Relaxed structures: InGaSb2

Shear strain was applied to InGaSb2 between [11-20] and [1-100]. The strain is the decrease of the right angle between them, in hundredths of a radian. Only the atoms relaxed in the strained cells.

InGaSb2 (P3m1), +1.5% shear strain between [11-20] and [1-100], relaxed in PBEsol:
4
Lattice="2.2555 3.8732 0 2.1976 -3.8398 0 0 0 -7.3494" pbc="T T T"
Sb 0.013 0 -6.538
In 0 0 -3.716
Sb 2.22 1.302 -2.669
Ga 2.239 1.302 -0.013

InGaSb2 (P3m1), +3% shear strain between [11-20] and [1-100], relaxed in PBEsol:
4
Lattice="2.2844 3.8899 0 2.1687 -3.8231 0 0 0 -7.3494" pbc="T T T"
Sb 0.024 0.001 -6.537
In 0.003 -0.002 -3.715
Sb 2.216 1.318 -2.669
Ga 2.248 1.321 -0.014

InGaSb2 (P3m1), +4.5% shear strain between [11-20] and [1-100], relaxed in PBEsol:
4
Lattice="2.3133 3.9066 0 2.1398 -3.8064 0 0 0 -7.3494" pbc="T T T"
Sb 0.037 0.002 -6.538
In 0.004 -0.003 -3.716
Sb 2.21 1.334 -2.668
Ga 2.259 1.338 -0.012
